Crystal record: Sn2Pt3Se10 (P-3m1)

Sn2Pt3Se10 was built from Ti2Pt3Se10 (P-3m1; itself made from PtSe2 by substitution) by replacing Ti by Sn.

Structure relaxed by PBE+D3(BJ) in the program VASP. Also run on that structure: r2SCAN+rVV10 (VASP).

Computing times, on virtual CPUs of a shared server
Method | k-points | One run
PBE+D3(BJ) (VASP) | 9×9×1 | 4.6 min on 2 CPUs
r2SCAN+rVV10 (VASP) | 9×9×1 | 26 min on 4 CPUs
One run is the wall time to compute the 15-atom cell from scratch, at fixed geometry with those k-points, plus any analysis of its bands, orbitals and charges, which differs between methods.

The density of states is a broadened average over interpolated bands, and can be 20% or more from the value at the Fermi level itself.

The crystal is trigonal (P-3m1). Its primitive cell in extended XYZ format, in Å:
15
Lattice="-1.8988 3.2888 0 -1.8988 -3.2888 0 0 0 26.3998" pbc="T T T"
Sn 0 0 23.38
Sn 0 0 3.019
Se -1.899 -1.096 21.757
Se -1.899 1.096 19.247
Se -1.899 -1.096 1.412
Se -1.899 1.096 24.988
Se -1.899 -1.096 7.153
Se -1.899 1.096 4.643
Se -1.899 -1.096 11.935
Se -1.899 1.096 9.683
Se -1.899 -1.096 16.717
Se -1.899 1.096 14.464
Pt 0 0 17.972
Pt 0 0 8.428
Pt 0 0 13.2

Property | PBE+D3(BJ) | r2SCAN+rVV10
Formation energy (eV/atom) | −0.373 | n/a
Volume per atom (Å³) | 21.98 | n/a
Density of states within 0.4 eV of E_F (states/eV per atom) | 0.20 | 0.15

It has no band gap in PBE+D3(BJ).